Relaxed structures: V4O9

A uniaxial stress strained V4O9 along [010]. Positive strain is tensile. The atoms and the rest of the lattice relaxed, so that the only stress is the imposed one.

V4O9 (Pnma), spin-polarized, relaxed in r2SCAN:
{"group": "Pnma", "cell": {"a": 17.472, "b": 3.62, "c": 9.516}, "sites": [["O", "4c", 0.0351, 0.25, 0.7202], ["O", "4c", 0.0438, 0.25, 0.1186], ["O", "4c", 0.0743, 0.75, 0.5813], ["O", "4c", 0.089, 0.25, 0.3742], ["O", "4c", 0.1092, 0.75, 0.8859], ["O", "4c", 0.1532, 0.75, 0.1817], ["O", "4c", 0.1932, 0.25, 0.577], ["O", "4c", 0.1983, 0.25, 0.0132], ["O", "4c", 0.2407, 0.25, 0.315], ["V", "4c", 0.0341, 0.75, 0.7796], ["V", "4c", 0.1003, 0.25, 0.5498], ["V", "4c", 0.1474, 0.25, 0.1968], ["V", "4c", 0.2108, 0.75, 0.9625]]}

V4O9 (Pnma), spin-polarized, relaxed in PBEsol:
{"group": "Pnma", "cell": {"a": 16.955, "b": 3.627, "c": 9.463}, "sites": [["O", "4c", 0.0334, 0.25, 0.7137], ["O", "4c", 0.0421, 0.25, 0.1052], ["O", "4c", 0.062, 0.75, 0.5561], ["O", "4c", 0.0855, 0.25, 0.3483], ["O", "4c", 0.113, 0.75, 0.8617], ["O", "4c", 0.1553, 0.75, 0.1557], ["O", "4c", 0.1861, 0.25, 0.5585], ["O", "4c", 0.201, 0.25, 0.9966], ["O", "4c", 0.2367, 0.25, 0.2996], ["V", "4c", 0.0272, 0.75, 0.7677], ["V", "4c", 0.091, 0.25, 0.5328], ["V", "4c", 0.1484, 0.25, 0.1794], ["V", "4c", 0.2092, 0.75, 0.9474]]}

V4O9 (Pnma), spin-polarized, relaxed in HISS:
{"group": "Pnma", "cell": {"a": 17.611, "b": 3.584, "c": 9.645}, "sites": [["O", "4c", 0.0398, 0.25, 0.7257], ["O", "4c", 0.0444, 0.25, 0.1341], ["O", "4c", 0.0803, 0.75, 0.5968], ["O", "4c", 0.0911, 0.25, 0.3922], ["O", "4c", 0.1051, 0.75, 0.8979], ["O", "4c", 0.1521, 0.75, 0.2008], ["O", "4c", 0.1943, 0.25, 0.0323], ["O", "4c", 0.1945, 0.25, 0.5853], ["O", "4c", 0.2429, 0.25, 0.327], ["V", "4c", 0.0378, 0.75, 0.785], ["V", "4c", 0.1047, 0.25, 0.5608], ["V", "4c", 0.1466, 0.25, 0.2128], ["V", "4c", 0.2099, 0.75, 0.9706]]}

V4O9 (Pnma), +0.5% uniaxial strain along [010], spin-polarized, relaxed in r2SCAN:
{"group": "Pnma", "cell": {"a": 17.432, "b": 3.639, "c": 9.479}, "sites": [["O", "4c", 0.0346, 0.25, 0.7196], ["O", "4c", 0.0438, 0.25, 0.1171], ["O", "4c", 0.0739, 0.75, 0.5795], ["O", "4c", 0.0884, 0.25, 0.3724], ["O", "4c", 0.1093, 0.75, 0.8837], ["O", "4c", 0.1532, 0.75, 0.1796], ["O", "4c", 0.1927, 0.25, 0.5764], ["O", "4c", 0.1985, 0.25, 0.0113], ["O", "4c", 0.2404, 0.25, 0.3136], ["V", "4c", 0.0334, 0.75, 0.7783], ["V", "4c", 0.0997, 0.25, 0.5488], ["V", "4c", 0.1477, 0.25, 0.1946], ["V", "4c", 0.2108, 0.75, 0.9617]]}

V4O9 (Pnma), +0.5% uniaxial strain along [010], spin-polarized, relaxed in PBEsol:
{"group": "Pnma", "cell": {"a": 16.949, "b": 3.645, "c": 9.433}, "sites": [["O", "4c", 0.0332, 0.25, 0.7143], ["O", "4c", 0.0424, 0.25, 0.1053], ["O", "4c", 0.0626, 0.75, 0.5572], ["O", "4c", 0.0855, 0.25, 0.3492], ["O", "4c", 0.1129, 0.75, 0.8623], ["O", "4c", 0.1553, 0.75, 0.1564], ["O", "4c", 0.1863, 0.25, 0.5598], ["O", "4c", 0.2011, 0.25, 0.9966], ["O", "4c", 0.2367, 0.25, 0.3002], ["V", "4c", 0.0274, 0.75, 0.7677], ["V", "4c", 0.0912, 0.25, 0.5338], ["V", "4c", 0.1485, 0.25, 0.179], ["V", "4c", 0.2094, 0.75, 0.9486]]}

V4O9 (Pnma), +0.5% uniaxial strain along [010], spin-polarized, relaxed in HISS:
{"group": "Pnma", "cell": {"a": 17.599, "b": 3.602, "c": 9.614}, "sites": [["O", "4c", 0.0399, 0.25, 0.7267], ["O", "4c", 0.0447, 0.25, 0.1342], ["O", "4c", 0.0806, 0.75, 0.5976], ["O", "4c", 0.0911, 0.25, 0.393], ["O", "4c", 0.1047, 0.75, 0.8992], ["O", "4c", 0.1523, 0.75, 0.2011], ["O", "4c", 0.1944, 0.25, 0.0327], ["O", "4c", 0.1946, 0.25, 0.5868], ["O", "4c", 0.243, 0.25, 0.3281], ["V", "4c", 0.0377, 0.75, 0.7853], ["V", "4c", 0.1047, 0.25, 0.562], ["V", "4c", 0.1469, 0.25, 0.2132], ["V", "4c", 0.2097, 0.75, 0.9721]]}

V4O9 (Pnma), +1% uniaxial strain along [010], spin-polarized, relaxed in r2SCAN:
{"group": "Pnma", "cell": {"a": 17.416, "b": 3.657, "c": 9.451}, "sites": [["O", "4c", 0.0345, 0.25, 0.7201], ["O", "4c", 0.0441, 0.25, 0.1171], ["O", "4c", 0.0742, 0.75, 0.58], ["O", "4c", 0.0883, 0.25, 0.3728], ["O", "4c", 0.1092, 0.75, 0.8843], ["O", "4c", 0.1533, 0.75, 0.1797], ["O", "4c", 0.1927, 0.25, 0.5775], ["O", "4c", 0.1987, 0.25, 0.0115], ["O", "4c", 0.2403, 0.25, 0.3141], ["V", "4c", 0.0334, 0.75, 0.7782], ["V", "4c", 0.0996, 0.25, 0.5497], ["V", "4c", 0.1479, 0.25, 0.1944], ["V", "4c", 0.2108, 0.75, 0.9628]]}

V4O9 (Pnma), +1% uniaxial strain along [010], spin-polarized, relaxed in PBEsol:
{"group": "Pnma", "cell": {"a": 16.927, "b": 3.663, "c": 9.404}, "sites": [["O", "4c", 0.0329, 0.25, 0.7154], ["O", "4c", 0.0428, 0.25, 0.1049], ["O", "4c", 0.0628, 0.75, 0.558], ["O", "4c", 0.0852, 0.25, 0.35], ["O", "4c", 0.1128, 0.75, 0.8632], ["O", "4c", 0.1554, 0.75, 0.1568], ["O", "4c", 0.1862, 0.25, 0.5613], ["O", "4c", 0.2013, 0.25, 0.9969], ["O", "4c", 0.2366, 0.25, 0.301], ["V", "4c", 0.0274, 0.75, 0.7678], ["V", "4c", 0.091, 0.25, 0.5349], ["V", "4c", 0.1487, 0.25, 0.1791], ["V", "4c", 0.2093, 0.75, 0.9499]]}

V4O9 (Pnma), +1% uniaxial strain along [010], spin-polarized, relaxed in HSE06 (doubtful: the cells may be in different spin or electronic states, so their differences needn't come from the stated change):
{"group": "Pnma", "cell": {"a": 17.677, "b": 3.628, "c": 9.681}, "sites": [["O", "4c", 0.041, 0.25, 0.7286], ["O", "4c", 0.0452, 0.25, 0.137], ["O", "4c", 0.0821, 0.75, 0.6009], ["O", "4c", 0.0917, 0.25, 0.3965], ["O", "4c", 0.1045, 0.75, 0.9035], ["O", "4c", 0.1518, 0.75, 0.2066], ["O", "4c", 0.1939, 0.25, 0.0359], ["O", "4c", 0.1964, 0.25, 0.589], ["O", "4c", 0.2435, 0.25, 0.3306], ["V", "4c", 0.0386, 0.75, 0.7863], ["V", "4c", 0.106, 0.25, 0.5651], ["V", "4c", 0.1468, 0.25, 0.216], ["V", "4c", 0.209, 0.75, 0.9742]]}

V4O9 (Pnma), +1% uniaxial strain along [010], spin-polarized, relaxed in HISS:
{"group": "Pnma", "cell": {"a": 17.583, "b": 3.62, "c": 9.588}, "sites": [["O", "4c", 0.0402, 0.25, 0.7285], ["O", "4c", 0.0451, 0.25, 0.1347], ["O", "4c", 0.0811, 0.75, 0.5992], ["O", "4c", 0.0911, 0.25, 0.3945], ["O", "4c", 0.1043, 0.75, 0.9016], ["O", "4c", 0.1524, 0.75, 0.2023], ["O", "4c", 0.1946, 0.25, 0.034], ["O", "4c", 0.1948, 0.25, 0.5892], ["O", "4c", 0.2432, 0.25, 0.3298], ["V", "4c", 0.0378, 0.75, 0.7863], ["V", "4c", 0.1048, 0.25, 0.564], ["V", "4c", 0.1472, 0.25, 0.2143], ["V", "4c", 0.2094, 0.75, 0.9743]]}

V4O9 (Pnma), +1.5% uniaxial strain along [010], spin-polarized, relaxed in r2SCAN:
{"group": "Pnma", "cell": {"a": 17.38, "b": 3.675, "c": 9.419}, "sites": [["O", "4c", 0.0343, 0.25, 0.7203], ["O", "4c", 0.0442, 0.25, 0.116], ["O", "4c", 0.074, 0.75, 0.5792], ["O", "4c", 0.0878, 0.25, 0.372], ["O", "4c", 0.1092, 0.75, 0.8835], ["O", "4c", 0.1533, 0.75, 0.179], ["O", "4c", 0.1924, 0.25, 0.5779], ["O", "4c", 0.1989, 0.25, 0.0109], ["O", "4c", 0.2402, 0.25, 0.3138], ["V", "4c", 0.0331, 0.75, 0.7777], ["V", "4c", 0.0992, 0.25, 0.5498], ["V", "4c", 0.148, 0.25, 0.1937], ["V", "4c", 0.2107, 0.75, 0.9631]]}

V4O9 (Pnma), +1.5% uniaxial strain along [010], spin-polarized, relaxed in PBEsol:
{"group": "Pnma", "cell": {"a": 16.912, "b": 3.681, "c": 9.379}, "sites": [["O", "4c", 0.0327, 0.25, 0.7157], ["O", "4c", 0.043, 0.25, 0.1049], ["O", "4c", 0.0631, 0.75, 0.558], ["O", "4c", 0.0853, 0.25, 0.3499], ["O", "4c", 0.1127, 0.75, 0.8631], ["O", "4c", 0.1557, 0.75, 0.1565], ["O", "4c", 0.1862, 0.25, 0.562], ["O", "4c", 0.2015, 0.25, 0.9964], ["O", "4c", 0.2366, 0.25, 0.3011], ["V", "4c", 0.0272, 0.75, 0.7674], ["V", "4c", 0.0909, 0.25, 0.5354], ["V", "4c", 0.149, 0.25, 0.1785], ["V", "4c", 0.209, 0.75, 0.9505]]}

V4O9 (Pnma), +1.5% uniaxial strain along [010], spin-polarized, relaxed in HSE06 (doubtful: the cells may be in different spin or electronic states, so their differences needn't come from the stated change):
{"group": "Pnma", "cell": {"a": 17.663, "b": 3.646, "c": 9.65}, "sites": [["O", "4c", 0.0411, 0.25, 0.7298], ["O", "4c", 0.0455, 0.25, 0.1372], ["O", "4c", 0.0824, 0.75, 0.6019], ["O", "4c", 0.0917, 0.25, 0.3975], ["O", "4c", 0.1043, 0.75, 0.9052], ["O", "4c", 0.1519, 0.75, 0.2069], ["O", "4c", 0.1941, 0.25, 0.0365], ["O", "4c", 0.1965, 0.25, 0.5908], ["O", "4c", 0.2436, 0.25, 0.3317], ["V", "4c", 0.0387, 0.75, 0.7869], ["V", "4c", 0.106, 0.25, 0.5665], ["V", "4c", 0.1471, 0.25, 0.2165], ["V", "4c", 0.2089, 0.75, 0.9758]]}

V4O9 (Pnma), +1.5% uniaxial strain along [010], spin-polarized, relaxed in HISS:
{"group": "Pnma", "cell": {"a": 17.57, "b": 3.638, "c": 9.558}, "sites": [["O", "4c", 0.0403, 0.25, 0.7296], ["O", "4c", 0.0454, 0.25, 0.1348], ["O", "4c", 0.0813, 0.75, 0.6002], ["O", "4c", 0.0911, 0.25, 0.3954], ["O", "4c", 0.1041, 0.75, 0.9031], ["O", "4c", 0.1527, 0.75, 0.2025], ["O", "4c", 0.1948, 0.25, 0.5909], ["O", "4c", 0.1949, 0.25, 0.0345], ["O", "4c", 0.2433, 0.25, 0.3309], ["V", "4c", 0.0379, 0.75, 0.7869], ["V", "4c", 0.1049, 0.25, 0.5654], ["V", "4c", 0.1474, 0.25, 0.2149], ["V", "4c", 0.2093, 0.75, 0.9759]]}

V4O9 (Pnma), +1.5% uniaxial strain along [010], other dimensions held, spin-polarized, relaxed in r2SCAN:
{"group": "Pnma", "cell": {"a": 17.463, "b": 3.675, "c": 9.516}, "sites": [["O", "4c", 0.0364, 0.25, 0.7241], ["O", "4c", 0.0452, 0.25, 0.1238], ["O", "4c", 0.077, 0.75, 0.5875], ["O", "4c", 0.09, 0.25, 0.3811], ["O", "4c", 0.108, 0.75, 0.8931], ["O", "4c", 0.1536, 0.75, 0.1879], ["O", "4c", 0.1945, 0.25, 0.5836], ["O", "4c", 0.1979, 0.25, 0.019], ["O", "4c", 0.2417, 0.25, 0.3218], ["V", "4c", 0.0353, 0.75, 0.7812], ["V", "4c", 0.1016, 0.25, 0.556], ["V", "4c", 0.1484, 0.25, 0.2017], ["V", "4c", 0.2099, 0.75, 0.9697]]}

V4O9 (Pnma), +1.5% uniaxial strain along [010], other dimensions held, spin-polarized, relaxed in PBEsol:
{"group": "Pnma", "cell": {"a": 16.955, "b": 3.681, "c": 9.463}, "sites": [["O", "4c", 0.0333, 0.25, 0.7146], ["O", "4c", 0.0433, 0.25, 0.1095], ["O", "4c", 0.0646, 0.75, 0.5603], ["O", "4c", 0.086, 0.25, 0.3531], ["O", "4c", 0.1121, 0.75, 0.865], ["O", "4c", 0.1559, 0.75, 0.1596], ["O", "4c", 0.1873, 0.25, 0.5623], ["O", "4c", 0.2005, 0.25, 0.9994], ["O", "4c", 0.2371, 0.25, 0.304], ["V", "4c", 0.0284, 0.75, 0.7668], ["V", "4c", 0.0921, 0.25, 0.536], ["V", "4c", 0.1492, 0.25, 0.1813], ["V", "4c", 0.209, 0.75, 0.9523]]}

V4O9 (Pnma), +1.5% uniaxial strain along [010], other dimensions held, spin-polarized, relaxed in HSE06 (doubtful: the run may have ended in a false, metastable or unconverged electronic or spin state):
{"group": "Pnma", "cell": {"a": 17.708, "b": 3.646, "c": 9.747}, "sites": [["O", "4c", 0.0439, 0.25, 0.7321], ["O", "4c", 0.0444, 0.25, 0.1433], ["O", "4c", 0.084, 0.75, 0.6045], ["O", "4c", 0.0948, 0.25, 0.4017], ["O", "4c", 0.1039, 0.75, 0.9111], ["O", "4c", 0.1544, 0.75, 0.205], ["O", "4c", 0.1941, 0.25, 0.0359], ["O", "4c", 0.1981, 0.25, 0.5951], ["O", "4c", 0.2465, 0.25, 0.3416], ["V", "4c", 0.0406, 0.75, 0.7886], ["V", "4c", 0.1079, 0.25, 0.5696], ["V", "4c", 0.1474, 0.25, 0.2212], ["V", "4c", 0.2068, 0.75, 0.9833]]}

V4O9 (Pnma), +1.5% uniaxial strain along [010], other dimensions held, spin-polarized, relaxed in HISS:
{"group": "Pnma", "cell": {"a": 17.611, "b": 3.638, "c": 9.648}, "sites": [["O", "4c", 0.0414, 0.25, 0.7294], ["O", "4c", 0.0453, 0.25, 0.139], ["O", "4c", 0.0823, 0.75, 0.6014], ["O", "4c", 0.0924, 0.25, 0.3979], ["O", "4c", 0.1037, 0.75, 0.9034], ["O", "4c", 0.1527, 0.75, 0.2056], ["O", "4c", 0.1939, 0.25, 0.0368], ["O", "4c", 0.1957, 0.25, 0.5913], ["O", "4c", 0.2439, 0.25, 0.3335], ["V", "4c", 0.0386, 0.75, 0.7862], ["V", "4c", 0.1059, 0.25, 0.5662], ["V", "4c", 0.1475, 0.25, 0.217], ["V", "4c", 0.2087, 0.75, 0.9771]]}
